Relaxed structures from a DFT study of Ru on Ga's site in GaAs (F-43m)

They can include metastable forms and reference structures, such as a clean host or a free molecule. Learned potentials proposed many of the starting structures, and made any amorphous part.

A periodic cell (As64Ga63Ru, atomic moments summing to 0.7 μB), relaxed in r2SCAN:
128
Lattice="-11.336 0 11.336 0 11.336 11.336 -11.336 11.336 0" pbc="T T T"
Ru -0.012 0.013 0.011
Ga -5.67 5.67 0.001
Ga -8.517 8.52 0.005
Ga -8.502 5.669 2.833
Ga -2.835 5.664 2.833
Ga -11.336 8.509 2.828
Ga -5.668 8.5 2.835
Ga -8.505 11.334 2.829
As -4.25 4.246 4.25
As -9.918 9.919 4.248
As -12.748 12.749 4.246
As -7.084 7.082 4.25
Ga -5.67 0.004 5.668
Ga -11.335 5.669 5.667
Ga -5.668 5.664 5.667
Ga -0.001 5.67 5.669
Ga -14.17 8.506 5.668
Ga -8.501 8.501 5.666
Ga -2.835 8.5 5.667
Ga -11.333 11.335 5.667
Ga -5.669 11.33 5.668
Ga -14.165 14.167 5.665
Ga -8.503 14.173 5.671
As -7.084 4.246 7.084
As -9.918 7.085 7.082
As -4.251 7.082 7.083
As -12.75 9.92 7.086
As -7.086 9.918 7.084
As -15.583 12.753 7.085
As -9.919 12.753 7.086
As -12.751 15.586 7.085
Ga -8.513 0.007 8.512
Ga -11.334 2.829 8.504
Ga -8.501 5.666 8.499
Ga -2.833 5.669 8.501
Ga -17.008 8.507 8.505
Ga -11.337 8.499 8.502
Ga -5.668 8.501 8.499
Ga -0.006 8.519 8.516
Ga -14.168 11.335 8.504
Ga -8.502 11.336 8.502
Ga -2.831 11.333 8.503
Ga -17.002 14.168 8.502
Ga -11.334 14.171 8.504
Ga -5.672 14.173 8.502
Ga -8.506 17.011 8.505
As -9.916 4.25 9.915
As -12.753 7.08 9.919
As -7.084 7.084 9.916
As -15.586 9.92 9.922
As -9.919 9.917 9.918
As -4.25 9.918 9.917
As -18.42 12.753 9.921
As -12.752 12.754 9.92
As -7.086 12.754 9.918
As -15.585 15.588 9.919
As -9.921 15.59 9.92
As -12.754 18.425 9.919
Ga -8.505 2.83 11.335
Ga -11.337 5.66 11.335
Ga -5.668 5.669 11.334
Ga -14.17 8.498 11.336
Ga -8.503 8.499 11.336
Ga -2.83 8.508 11.335
Ga -17.005 11.336 11.338
Ga -11.336 11.335 11.336
Ga -5.667 11.336 11.333
Ga -14.169 14.171 11.338
Ga -8.504 14.172 11.334
Ga -2.823 14.158 11.333
Ga -11.336 17.01 11.336
As -7.087 9.921 12.749
As -21.286 12.711 12.705
As -4.249 12.751 12.749
As -12.714 21.289 12.711
As -12.755 4.247 12.754
As -15.588 7.083 12.754
As -9.921 7.08 12.751
As -18.421 9.919 12.755
As -12.754 9.917 12.753
As -15.586 12.752 12.753
As -9.921 12.755 12.751
As -18.421 15.586 12.756
As -12.752 15.59 12.751
As -7.086 15.588 12.751
As -15.587 18.423 12.755
As -9.92 18.426 12.754
Ga -11.333 2.823 14.158
Ga -8.501 5.669 14.172
Ga -11.337 8.499 14.169
Ga -5.669 8.506 14.169
Ga -14.171 11.335 14.17
Ga -8.505 11.336 14.168
Ga -2.826 11.335 14.16
Ga -17.001 14.172 14.17
Ga -11.338 14.172 14.169
Ga -5.667 14.168 14.165
Ga -14.17 17.007 14.169
As -12.755 7.083 15.587
As -15.588 9.917 15.587
As -9.923 9.92 15.585
As -18.421 12.758 15.587
As -12.754 12.753 15.585
As -7.086 12.754 15.583
As -21.253 15.583 15.585
As -15.589 15.591 15.588
As -9.92 15.589 15.585
As -18.423 18.426 15.59
As -12.756 18.424 15.586
As -15.586 21.255 15.585
Ga -8.506 8.508 17.007
Ga -11.339 11.336 17.004
Ga -14.171 14.172 17
Ga -8.503 14.169 17.001
Ga -17.006 17.008 17.005
As -12.756 9.919 18.42
As -15.588 12.758 18.42
As -9.921 12.754 18.419
As -18.424 15.593 18.423
As -12.757 15.586 18.42
As -21.258 18.43 18.429
As -15.591 18.426 18.422
As -18.427 21.258 18.426
Ga -14.173 17.005 19.836
As -12.706 12.709 21.285
As -15.585 15.583 21.252
As -18.43 18.431 21.257
As -21.309 21.319 21.307

A periodic cell (As27Ga26Ru, atomic moments summing to 0.7 μB), relaxed in r2SCAN:
54
Lattice="-8.502 0 8.502 0 8.502 8.502 -8.502 8.502 0" pbc="T T T"
Ga -2.833 0.027 2.821
Ga -8.505 5.688 2.833
Ga -2.833 5.65 2.824
Ga -8.507 11.313 2.829
Ga -5.64 8.495 2.866
As -4.256 4.246 4.248
As -7.083 7.084 4.263
As -9.927 9.92 4.261
Ga -2.868 8.501 5.636
Ga -5.686 0.027 5.673
Ga -2.836 2.849 5.669
Ga -5.682 5.65 5.671
Ga -11.344 5.677 5.666
Ga -8.508 8.501 5.671
Ga -5.679 11.346 5.669
As -7.1 4.228 7.087
As -9.921 7.081 7.087
As -4.272 7.085 7.072
As -12.747 9.92 7.08
As -7.093 9.924 7.085
As -9.922 12.768 7.083
Ru -8.51 0.048 8.498
Ga -14.177 5.689 8.507
Ga -8.509 5.657 8.5
Ga -2.834 5.696 8.487
Ga -11.337 8.501 8.5
Ga -5.68 8.501 8.498
Ga -14.183 11.311 8.498
Ga -2.841 11.315 8.491
Ga -8.508 11.35 8.499
As -9.919 4.227 9.909
As -12.744 7.084 9.925
As -7.095 7.082 9.912
As -15.588 9.821 9.928
As -9.922 9.924 9.913
As -4.271 9.922 9.916
As -12.765 12.757 9.915
As -7.093 12.77 9.915
As -9.86 15.646 9.865
Ga -5.676 5.675 11.331
Ga -8.509 8.502 11.326
Ga -11.339 11.345 11.327
Ga -5.68 11.351 11.327
As -9.933 7.086 12.736
As -7.09 9.922 12.736
As -15.592 12.758 12.746
As -12.761 15.597 12.75
As -12.757 9.946 12.752
As -9.933 12.758 12.754
Ga -8.516 5.695 14.17
Ga -8.518 11.317 14.163
As -9.934 9.846 15.57
As -12.755 12.757 15.58
As -15.647 15.645 15.649

A periodic cell (As27Ga26Ru, charge +1), relaxed in HSE06:
54
Lattice="-8.502 0 8.502 0 8.502 8.502 -8.502 8.502 0" pbc="T T T"
Ga -2.83 2.818 0.029
Ga -5.662 5.657 0.022
Ga -2.855 0.037 2.835
Ga -0.044 2.823 2.813
Ga -8.487 5.657 2.84
Ga -2.849 5.668 2.834
Ga -5.682 8.497 2.82
As -4.261 4.248 4.243
As -7.09 7.088 4.244
As -9.925 9.913 4.255
Ga -5.667 0.037 5.649
Ga -0.04 5.659 5.645
Ga -8.481 2.818 5.676
Ga -2.844 2.838 5.655
Ga -5.673 5.668 5.651
Ga -8.509 8.493 5.666
Ga -2.835 8.499 5.67
Ga -5.682 11.324 5.665
As -7.093 4.261 7.074
As -9.927 7.079 7.077
As -4.268 7.091 7.071
As -12.746 9.914 7.078
As -7.097 9.915 7.078
As -9.926 12.743 7.078
Ga -5.687 2.824 8.453
Ga -8.511 5.669 8.493
Ga -2.859 5.66 8.458
Ga -11.337 8.493 8.495
Ga -5.687 8.495 8.492
Ga -8.512 11.327 8.494
Ru -8.503 16.917 8.501
As -15.668 9.853 9.836
As -9.93 4.261 9.913
As -12.756 7.088 9.916
As -7.096 7.08 9.911
As -9.927 9.914 9.909
As -4.276 9.915 9.91
As -12.769 12.732 9.91
As -7.096 12.745 9.91
As -9.91 15.607 9.888
Ga -5.686 5.658 11.318
Ga -8.513 8.495 11.32
Ga -11.339 11.324 11.324
Ga -5.679 11.341 11.33
As -9.933 7.091 12.742
As -12.761 9.925 12.746
As -7.098 9.914 12.735
As -15.597 12.733 12.737
As -12.761 15.569 12.746
As -9.926 12.731 12.756
Ga -11.337 14.158 14.171
As -12.752 12.729 15.581
As -15.616 15.606 15.6
As -9.848 9.843 15.663

A periodic cell (As27Ga26Ru, charge -1), relaxed in HSE06:
54
Lattice="-8.502 0 8.502 0 8.502 8.502 -8.502 8.502 0" pbc="T T T"
Ga -2.792 0.009 2.792
Ga -2.805 5.606 2.81
Ga -8.521 5.74 2.791
Ga -8.442 11.275 2.837
Ga -5.58 8.467 2.924
As -4.249 4.231 4.252
As -7.066 7.061 4.276
As -9.91 9.915 4.264
Ga -2.911 8.47 5.589
Ga -5.711 0.009 5.709
Ga -5.692 5.606 5.697
Ga -8.492 8.49 5.675
Ga -11.325 11.335 5.68
As -7.103 4.167 7.102
As -9.909 7.068 7.095
As -4.271 7.063 7.07
As -12.743 9.915 7.095
As -7.086 9.928 7.089
As -9.918 12.777 7.083
Ru -8.504 0.259 8.501
Ga -8.502 5.619 8.502
Ga -14.216 5.74 8.487
Ga -2.784 5.739 8.516
Ga -11.33 8.489 8.512
Ga -5.672 8.49 8.494
Ga -8.5 11.362 8.504
Ga -14.176 11.271 8.562
As -9.779 15.739 9.788
As -9.899 4.166 9.903
As -12.728 7.061 9.939
As -7.093 7.068 9.91
As -9.915 9.928 9.917
As -4.258 9.918 9.908
As -12.741 12.778 9.906
As -7.082 12.781 9.924
As -15.505 9.747 10.013
Ga -8.51 8.491 11.33
Ga -5.678 11.335 11.323
Ga -11.333 11.359 11.332
Ga -14.161 14.173 11.343
As -9.933 7.063 12.733
As -7.094 9.919 12.742
As -9.914 12.786 12.734
As -12.748 9.958 12.758
As -15.595 12.78 12.768
As -12.754 15.62 12.752
Ga -8.484 5.739 14.217
Ga -8.567 11.288 14.158
Ga -14.171 11.359 14.175
Ga -11.346 14.175 14.161
As -10.006 9.786 15.487
As -12.769 12.785 15.597
As -15.72 15.74 15.726
Ga -11.339 11.284 16.939

A periodic cell (As27Ga26Ru, charge -2, net moment 1 μB), relaxed in HSE06:
54
Lattice="-8.502 0 8.502 0 8.502 8.502 -8.502 8.502 0" pbc="T T T"
As -4.243 4.231 4.248
As -7.071 7.056 4.24
As -9.899 9.914 4.237
Ga -5.678 5.638 5.686
Ga -8.485 8.485 5.653
Ga -11.326 11.311 5.673
As -7.084 4.192 7.091
As -9.91 7.071 7.085
As -4.231 7.057 7.079
As -12.765 9.911 7.097
As -7.074 9.919 7.079
As -9.919 12.759 7.073
Ru -8.51 0.208 8.487
Ga -8.496 5.627 8.499
Ga -11.344 8.485 8.509
Ga -5.648 8.487 8.489
Ga -8.494 11.352 8.5
Ga -11.267 14.212 8.542
Ga -14.183 11.292 8.577
As -9.74 15.682 9.764
As -9.902 4.191 9.91
As -12.76 7.057 9.923
As -7.079 7.072 9.913
As -9.916 9.919 9.918
As -4.226 9.912 9.904
As -12.739 12.774 9.908
As -7.069 12.763 9.925
As -15.546 9.817 9.966
Ga -11.311 5.639 11.312
Ga -8.505 8.486 11.342
Ga -16.923 11.297 11.324
Ga -11.342 11.349 11.345
Ga -5.667 11.312 11.324
Ga -14.144 14.172 11.35
Ga -8.539 14.206 11.284
Ga -11.248 16.972 11.257
Ga -14.136 8.508 11.366
As -9.914 12.775 12.742
As -12.746 15.645 12.75
As -9.914 7.055 12.758
As -12.743 9.922 12.753
As -7.089 9.913 12.762
As -15.582 12.774 12.757
Ga -11.354 8.503 14.136
Ga -11.349 14.171 14.15
Ga -14.149 11.35 14.156
Ga -8.566 11.308 14.168
Ga -16.953 14.207 14.221
Ga -14.244 16.97 14.244
As -9.965 9.855 15.516
As -12.754 12.775 15.589
As -15.745 15.682 15.747
Ga -11.318 11.303 16.926
Ga -14.22 14.21 16.956

A periodic cell (As27Ga26Ru, charge -3, net moment 2 μB), relaxed in HSE06:
54
Lattice="-8.502 0 8.502 0 8.502 8.502 -8.502 8.502 0" pbc="T T T"
As -7.085 7.058 4.237
As -9.924 9.91 4.247
As -4.249 4.245 4.252
Ga -5.692 5.646 5.694
Ga -8.493 8.488 5.657
Ga -11.317 11.337 5.691
As -7.089 4.177 7.092
As -9.917 7.062 7.087
As -4.234 7.056 7.09
As -12.763 9.91 7.082
As -7.084 9.928 7.087
As -9.917 12.805 7.087
Ru -8.516 0.258 8.49
Ga -8.502 5.611 8.502
Ga -11.349 8.489 8.51
Ga -5.654 8.49 8.495
Ga -8.5 11.379 8.504
Ga -14.184 11.27 8.582
Ga -11.261 14.244 8.595
As -9.779 15.752 9.794
As -9.909 4.176 9.918
As -12.768 7.058 9.918
As -7.086 7.063 9.917
As -9.918 9.929 9.919
As -4.239 9.908 9.926
As -12.746 12.766 9.898
As -7.084 12.809 9.92
As -15.552 9.828 9.962
Ga -11.309 5.647 11.31
Ga -8.51 8.49 11.347
Ga -16.925 11.269 11.331
Ga -5.686 11.338 11.312
Ga -14.157 14.142 11.349
Ga -8.592 14.242 11.27
Ga -11.286 16.933 11.293
Ga -14.151 8.515 11.356
Ga -11.353 11.354 11.353
As -9.903 12.764 12.744
As -9.913 7.056 12.769
As -12.75 9.913 12.756
As -7.076 9.908 12.758
As -15.604 12.766 12.763
As -12.754 15.596 12.753
Ga -11.354 8.51 14.15
Ga -8.573 11.278 14.169
Ga -14.151 11.354 14.156
Ga -11.35 14.139 14.156
Ga -16.911 14.243 14.244
Ga -14.217 16.933 14.217
As -9.97 9.861 15.525
As -12.759 12.764 15.607
As -15.717 15.754 15.724
Ga -11.325 11.277 16.931
Ga -14.238 14.243 16.913

A periodic cell (As27Ga26Ru, charge -1, net moment 2 μB), relaxed in HSE06:
54
Lattice="-8.502 0 8.502 0 8.502 8.502 -8.502 8.502 0" pbc="T T T"
As -7.08 7.087 4.235
As -9.909 9.924 4.233
As -4.251 4.25 4.251
Ga -5.669 5.679 5.67
Ga -8.499 8.501 5.655
Ga -11.345 11.315 5.663
Ga -8.499 14.165 5.677
As -7.082 4.25 7.082
As -9.919 7.091 7.086
As -4.232 7.089 7.08
As -12.776 9.922 7.096
As -7.078 9.918 7.08
As -9.928 12.736 7.075
Ga -8.502 5.664 8.502
Ru -16.996 8.508 8.507
Ga -11.352 8.5 8.505
Ga -5.652 8.501 8.499
Ga -14.191 11.337 8.537
Ga -8.502 11.333 8.502
Ga -11.319 14.17 8.506
Ga -5.684 14.168 8.494
As -9.827 15.573 9.837
As -9.922 4.25 9.922
As -12.773 7.088 9.923
As -7.083 7.091 9.92
As -15.61 9.899 9.908
As -9.924 9.918 9.924
As -4.227 9.923 9.909
As -7.076 12.738 9.928
As -12.753 12.763 9.919
Ga -11.336 5.68 11.332
Ga -14.185 8.546 11.325
Ga -8.504 8.501 11.349
Ga -16.971 11.342 11.322
Ga -11.345 11.342 11.346
Ga -5.662 11.316 11.339
Ga -14.16 14.18 11.344
Ga -8.509 14.164 11.326
Ga -11.277 16.989 11.281
As -9.924 7.087 12.768
As -12.75 9.918 12.756
As -7.094 9.924 12.773
As -15.582 12.764 12.752
As -9.921 12.761 12.757
As -12.751 15.629 12.754
Ga -11.317 8.547 14.185
Ga -14.159 11.342 14.162
Ga -8.538 11.337 14.188
Ga -11.344 14.178 14.163
Ga -14.229 16.988 14.225
As -9.89 9.894 15.606
As -12.748 12.761 15.588
As -15.678 15.571 15.668
Ga -11.312 11.333 16.967

A periodic cell (As27Ga26Ru, charge +1), relaxed in DD-RSH-CAM:
54
Lattice="-8.502 0 8.502 0 8.502 8.502 -8.502 8.502 0" pbc="T T T"
Ga -2.825 2.814 0.025
Ga -5.664 5.66 0.021
Ga -2.855 0.038 2.834
Ga -0.041 2.819 2.808
Ga -8.489 5.66 2.838
Ga -2.849 5.669 2.833
Ga -5.687 8.503 2.815
As -4.261 4.248 4.243
As -7.089 7.09 4.242
As -9.923 9.913 4.254
Ga -5.668 0.039 5.65
Ga -0.038 5.662 5.647
Ga -8.485 2.813 5.681
Ga -2.843 2.838 5.656
Ga -5.673 5.669 5.651
Ga -8.509 8.493 5.666
Ga -2.83 8.505 5.675
Ga -5.682 11.324 5.664
As -7.094 4.26 7.073
As -9.927 7.079 7.077
As -4.266 7.093 7.069
As -12.746 9.914 7.079
As -7.097 9.915 7.078
As -9.925 12.745 7.079
Ga -5.692 2.82 8.456
Ga -8.511 5.668 8.493
Ga -2.857 5.663 8.459
Ga -11.337 8.492 8.495
Ga -5.687 8.495 8.492
Ga -8.511 11.327 8.494
Ru -8.502 16.907 8.502
As -15.679 9.844 9.824
As -9.93 4.26 9.913
As -12.758 7.09 9.917
As -7.096 7.08 9.911
As -9.927 9.914 9.909
As -4.276 9.916 9.908
As -12.769 12.731 9.908
As -7.097 12.747 9.909
As -9.907 15.614 9.884
Ga -5.687 5.657 11.318
Ga -8.514 8.495 11.32
Ga -11.339 11.324 11.325
Ga -5.68 11.34 11.33
As -9.934 7.093 12.744
As -12.761 9.924 12.746
As -7.1 9.915 12.735
As -15.599 12.732 12.737
As -12.761 15.569 12.746
As -9.924 12.731 12.756
Ga -11.336 14.156 14.171
As -12.752 12.729 15.583
As -15.619 15.613 15.603
As -9.836 9.832 15.675

A periodic cell (As27Ga26Ru, charge -1), relaxed in DD-RSH-CAM:
54
Lattice="-8.502 0 8.502 0 8.502 8.502 -8.502 8.502 0" pbc="T T T"
Ga -2.79 0.008 2.79
Ga -2.802 5.6 2.807
Ga -8.522 5.746 2.787
Ga -8.436 11.271 2.836
Ga -5.573 8.462 2.93
As -4.25 4.231 4.252
As -7.065 7.058 4.279
As -9.91 9.916 4.263
Ga -2.917 8.464 5.583
Ga -5.713 0.008 5.711
Ga -5.694 5.6 5.7
Ga -8.492 8.49 5.675
Ga -11.325 11.334 5.68
As -7.106 4.159 7.104
As -9.909 7.067 7.095
As -4.274 7.06 7.07
As -12.743 9.915 7.095
As -7.086 9.928 7.089
As -9.919 12.778 7.083
Ru -8.504 0.273 8.501
Ga -8.502 5.618 8.502
Ga -14.22 5.745 8.486
Ga -2.781 5.743 8.517
Ga -11.33 8.489 8.512
Ga -5.673 8.49 8.494
Ga -8.499 11.362 8.504
Ga -14.178 11.266 8.567
As -9.775 15.75 9.781
As -9.897 4.159 9.9
As -12.725 7.058 9.94
As -7.094 7.068 9.91
As -9.915 9.929 9.917
As -4.258 9.918 9.908
As -12.74 12.781 9.903
As -7.082 12.782 9.924
As -15.501 9.738 10.017
Ga -8.51 8.491 11.33
Ga -5.678 11.335 11.324
Ga -11.331 11.362 11.33
Ga -14.161 14.173 11.343
As -9.933 7.06 12.73
As -7.094 9.919 12.743
As -9.911 12.79 12.732
As -12.748 9.965 12.758
As -15.598 12.783 12.77
As -12.754 15.622 12.752
Ga -8.483 5.744 14.221
Ga -8.572 11.284 14.159
Ga -14.174 11.362 14.177
Ga -11.346 14.176 14.161
As -10.009 9.777 15.484
As -12.771 12.789 15.6
As -15.725 15.75 15.732
Ga -11.337 11.279 16.934

A periodic cell (As27Ga26Ru, charge -2, net moment 1 μB), relaxed in DD-RSH-CAM:
54
Lattice="-8.502 0 8.502 0 8.502 8.502 -8.502 8.502 0" pbc="T T T"
As -4.243 4.232 4.248
As -7.072 7.054 4.239
As -9.9 9.914 4.234
Ga -5.679 5.637 5.687
Ga -8.485 8.485 5.652
Ga -11.327 11.309 5.673
As -7.084 4.189 7.092
As -9.909 7.072 7.086
As -4.231 7.055 7.08
As -12.767 9.911 7.096
As -7.074 9.92 7.08
As -9.92 12.759 7.072
Ru -8.513 0.213 8.484
Ga -8.496 5.626 8.499
Ga -11.345 8.485 8.509
Ga -5.647 8.487 8.489
Ga -8.494 11.354 8.5
Ga -11.264 14.214 8.545
Ga -14.185 11.29 8.58
As -9.735 15.684 9.758
As -9.902 4.188 9.911
As -12.76 7.056 9.923
As -7.08 7.072 9.912
As -9.916 9.92 9.918
As -4.224 9.912 9.904
As -12.739 12.776 9.906
As -7.068 12.764 9.927
As -15.549 9.815 9.963
Ga -11.31 5.638 11.311
Ga -8.505 8.487 11.344
Ga -16.919 11.296 11.322
Ga -5.666 11.311 11.324
Ga -11.342 11.35 11.344
Ga -14.144 14.174 11.349
Ga -8.541 14.208 11.282
Ga -11.244 16.967 11.253
Ga -14.137 8.507 11.365
As -9.912 12.777 12.742
As -12.746 15.649 12.75
As -9.913 7.053 12.758
As -12.743 9.92 12.754
As -7.088 9.912 12.764
As -15.584 12.776 12.758
Ga -11.353 8.501 14.137
Ga -8.567 11.307 14.169
Ga -14.149 11.351 14.157
Ga -16.951 14.209 14.224
Ga -11.349 14.172 14.15
Ga -14.248 16.965 14.248
As -9.964 9.855 15.516
As -12.754 12.777 15.592
As -15.75 15.684 15.752
Ga -11.316 11.302 16.925
Ga -14.223 14.212 16.954

A periodic cell (As27Ga26Ru, charge -3, net moment 2 μB), relaxed in DD-RSH-CAM:
54
Lattice="-8.502 0 8.502 0 8.502 8.502 -8.502 8.502 0" pbc="T T T"
As -7.086 7.061 4.241
As -9.925 9.912 4.245
As -4.25 4.243 4.252
Ga -5.69 5.645 5.693
Ga -8.496 8.491 5.657
Ga -11.319 11.337 5.688
As -7.087 4.178 7.092
As -9.914 7.064 7.09
As -4.239 7.059 7.092
As -12.763 9.913 7.08
As -7.082 9.924 7.085
As -9.917 12.799 7.087
Ru -8.52 0.259 8.486
Ga -8.502 5.612 8.501
Ga -11.349 8.492 8.507
Ga -5.655 8.493 8.498
Ga -8.5 11.37 8.504
Ga -14.181 11.275 8.582
Ga -11.263 14.241 8.593
As -9.784 15.749 9.799
As -9.909 4.178 9.919
As -12.762 7.061 9.918
As -7.09 7.066 9.914
As -9.92 9.925 9.92
As -4.237 9.91 9.927
As -12.743 12.767 9.903
As -7.085 12.802 9.919
As -15.552 9.835 9.961
Ga -11.311 5.645 11.313
Ga -8.506 8.493 11.347
Ga -16.925 11.275 11.333
Ga -5.684 11.336 11.315
Ga -14.161 14.144 11.345
Ga -8.589 14.24 11.272
Ga -11.291 16.931 11.297
Ga -14.152 8.513 11.355
Ga -11.352 11.349 11.354
As -9.905 12.766 12.742
As -9.912 7.058 12.764
As -12.75 9.909 12.755
As -7.075 9.91 12.76
As -15.599 12.767 12.765
As -12.754 15.586 12.753
Ga -11.354 8.504 14.15
Ga -14.15 11.349 14.156
Ga -8.57 11.284 14.168
Ga -11.346 14.14 14.161
Ga -16.914 14.24 14.242
Ga -14.212 16.932 14.213
As -9.976 9.871 15.521
As -12.763 12.766 15.606
As -15.712 15.75 15.719
Ga -11.329 11.283 16.933
Ga -14.237 14.242 16.917

A periodic cell (As27Ga26Ru, charge -1, net moment 2 μB), relaxed in DD-RSH-CAM:
54
Lattice="-8.502 0 8.502 0 8.502 8.502 -8.502 8.502 0" pbc="T T T"
Ru -8.494 8.498 0.006
As -7.078 7.088 4.234
As -9.907 9.925 4.231
As -4.251 4.25 4.251
Ga -5.67 5.679 5.671
Ga -8.499 8.5 5.654
Ga -11.346 11.313 5.662
Ga -8.5 14.164 5.676
As -7.081 4.249 7.082
As -9.919 7.091 7.086
As -4.231 7.09 7.078
As -12.778 9.923 7.097
As -7.078 9.917 7.081
As -9.929 12.734 7.074
Ga -8.502 5.662 8.502
Ga -11.352 8.5 8.505
Ga -5.652 8.5 8.499
Ga -14.192 11.337 8.541
Ga -8.502 11.333 8.502
Ga -11.319 14.17 8.504
Ga -5.684 14.168 8.495
As -9.831 15.569 9.84
As -9.922 4.249 9.923
As -12.774 7.089 9.925
As -7.084 7.091 9.919
As -15.612 9.901 9.906
As -9.924 9.917 9.924
As -4.226 9.924 9.908
As -7.075 12.737 9.929
As -12.751 12.765 9.919
Ga -11.336 5.68 11.331
Ga -14.187 8.55 11.323
Ga -16.967 11.343 11.321
Ga -11.345 11.341 11.346
Ga -5.661 11.314 11.34
Ga -14.159 14.182 11.344
Ga -8.507 14.164 11.327
Ga -11.275 16.99 11.279
Ga -8.505 8.5 11.35
As -9.926 7.088 12.769
As -12.75 9.916 12.756
As -7.096 9.926 12.774
As -15.582 12.765 12.754
As -9.921 12.763 12.756
As -12.751 15.631 12.755
Ga -11.314 8.551 14.187
Ga -14.159 11.342 14.162
Ga -8.541 11.338 14.189
Ga -11.345 14.179 14.163
Ga -14.23 16.989 14.226
As -9.887 9.894 15.609
As -12.75 12.763 15.589
As -15.675 15.566 15.664
Ga -11.31 11.333 16.963

A periodic cell (As27Ga26Ru, charge -2, net moment 3 μB), relaxed in DD-RSH-CAM:
54
Lattice="-8.502 0 8.502 0 8.502 8.502 -8.502 8.502 0" pbc="T T T"
As -4.244 4.255 4.247
As -7.08 7.085 4.226
As -9.917 9.924 4.231
Ga -8.497 8.501 5.648
Ga -5.67 5.681 5.671
Ga -11.321 11.336 5.673
As -7.071 4.229 7.075
As -9.911 7.077 7.082
As -4.225 7.084 7.083
As -12.763 9.923 7.077
As -7.076 9.921 7.08
As -9.913 12.778 7.081
Ga -8.497 5.637 8.499
Ga -11.345 8.5 8.496
Ga -5.646 8.501 8.501
Ga -14.189 11.305 8.547
Ga -8.496 11.354 8.498
Ga -11.306 14.193 8.55
Ru -8.494 16.985 8.5
As -9.919 4.228 9.924
As -12.767 7.085 9.914
As -7.079 7.077 9.915
As -15.61 9.884 9.888
As -9.914 9.92 9.918
As -4.227 9.924 9.921
As -12.751 12.747 9.902
As -7.078 12.779 9.916
As -9.891 15.614 9.898
Ga -11.322 5.682 11.324
Ga -8.494 8.5 11.349
Ga -14.187 8.553 11.308
Ga -16.948 11.305 11.308
Ga -11.342 11.342 11.347
Ga -5.672 11.335 11.322
Ga -14.16 14.149 11.337
Ga -8.547 14.191 11.31
Ga -11.314 16.958 11.318
As -15.594 12.747 12.746
As -12.746 15.583 12.75
As -9.912 7.084 12.771
As -12.745 9.904 12.751
As -7.074 9.923 12.767
As -9.897 12.745 12.755
Ga -11.305 8.553 14.193
Ga -14.15 11.342 14.153
Ga -8.546 11.303 14.193
Ga -11.334 14.147 14.162
Ga -16.947 14.193 14.19
Ga -14.179 16.958 14.181
As -9.881 9.882 15.613
As -12.741 12.744 15.599
As -15.6 15.615 15.604
Ga -14.186 14.192 16.948
Ga -11.302 11.304 16.95

A periodic cell (As27Ga26Ru, charge -2, net moment 3 μB), relaxed in HSE06:
54
Lattice="-8.502 0 8.502 0 8.502 8.502 -8.502 8.502 0" pbc="T T T"
As -4.245 4.26 4.248
As -7.08 7.085 4.231
As -9.918 9.917 4.24
Ga -5.672 5.678 5.673
Ga -8.496 8.499 5.653
Ga -11.324 11.34 5.671
As -7.078 4.232 7.082
As -9.914 7.081 7.08
As -4.228 7.084 7.083
As -12.755 9.917 7.076
As -7.077 9.92 7.08
As -9.911 12.773 7.084
Ga -8.495 5.652 8.498
Ga -11.341 8.5 8.498
Ga -5.651 8.499 8.498
Ga -14.183 11.307 8.54
Ga -8.496 11.349 8.498
Ga -11.31 14.188 8.546
Ru -8.494 16.989 8.5
As -9.911 4.234 9.915
As -12.762 7.085 9.913
As -7.077 7.082 9.918
As -15.61 9.887 9.887
As -9.914 9.92 9.918
As -4.237 9.916 9.922
As -12.753 12.746 9.909
As -7.081 12.773 9.913
As -9.886 15.612 9.893
Ga -11.322 5.677 11.323
Ga -8.496 8.5 11.345
Ga -14.185 8.55 11.31
Ga -16.956 11.307 11.314
Ga -11.34 11.341 11.345
Ga -5.669 11.34 11.324
Ga -14.159 14.155 11.337
Ga -8.543 14.187 11.314
Ga -11.314 16.959 11.318
As -15.586 12.747 12.743
As -12.747 15.584 12.75
As -9.911 7.084 12.766
As -12.745 9.91 12.751
As -7.071 9.917 12.758
As -9.905 12.745 12.758
Ga -11.307 8.55 14.189
Ga -14.152 11.341 14.155
Ga -8.539 11.305 14.186
Ga -16.951 14.187 14.186
Ga -11.334 14.152 14.161
Ga -14.179 16.959 14.182
As -9.881 9.886 15.614
As -12.738 12.745 15.592
As -15.605 15.612 15.608
Ga -11.309 11.306 16.958
Ga -14.182 14.187 16.953

A periodic cell (As27Ga26Ru, net moment 1 μB), relaxed in HSE06:
54
Lattice="-8.502 0 8.502 0 8.502 8.502 -8.502 8.502 0" pbc="T T T"
Ga -2.831 0.03 2.821
Ga -2.831 5.646 2.822
Ga -8.504 5.691 2.832
Ga -8.503 11.309 2.827
Ga -5.638 8.491 2.869
As -4.256 4.246 4.248
As -7.083 7.083 4.265
As -9.926 9.922 4.261
Ga -2.871 8.498 5.633
Ga -5.687 0.03 5.674
Ga -2.836 2.849 5.67
Ga -5.683 5.646 5.674
Ga -8.508 8.501 5.671
Ga -5.68 11.346 5.669
As -7.102 4.224 7.088
As -9.921 7.082 7.087
As -4.272 7.085 7.072
As -12.747 9.922 7.081
As -7.093 9.924 7.086
As -9.921 12.77 7.084
Ru -8.509 0.053 8.498
Ga -14.179 5.692 8.506
Ga -8.509 5.655 8.499
Ga -2.831 5.699 8.488
Ga -11.338 8.5 8.5
Ga -5.679 8.501 8.499
Ga -14.185 11.306 8.502
Ga -8.507 11.35 8.5
Ga -2.839 11.311 8.485
As -9.919 4.223 9.908
As -12.744 7.083 9.926
As -7.095 7.082 9.911
As -15.583 9.817 9.932
As -9.922 9.924 9.913
As -4.269 9.924 9.916
As -12.763 12.76 9.912
As -7.093 12.771 9.916
As -9.858 15.651 9.864
Ga -5.676 5.675 11.331
Ga -8.509 8.501 11.327
Ga -11.339 11.346 11.326
Ga -5.679 11.35 11.327
As -9.934 7.085 12.734
As -7.091 9.924 12.737
As -15.595 12.761 12.747
As -12.761 15.6 12.749
As -12.758 9.947 12.752
As -9.931 12.762 12.752
Ga -8.516 5.698 14.172
Ga -8.524 11.313 14.164
Ga -11.344 14.178 14.167
As -9.939 9.842 15.564
As -12.757 12.76 15.582
As -15.648 15.65 15.65
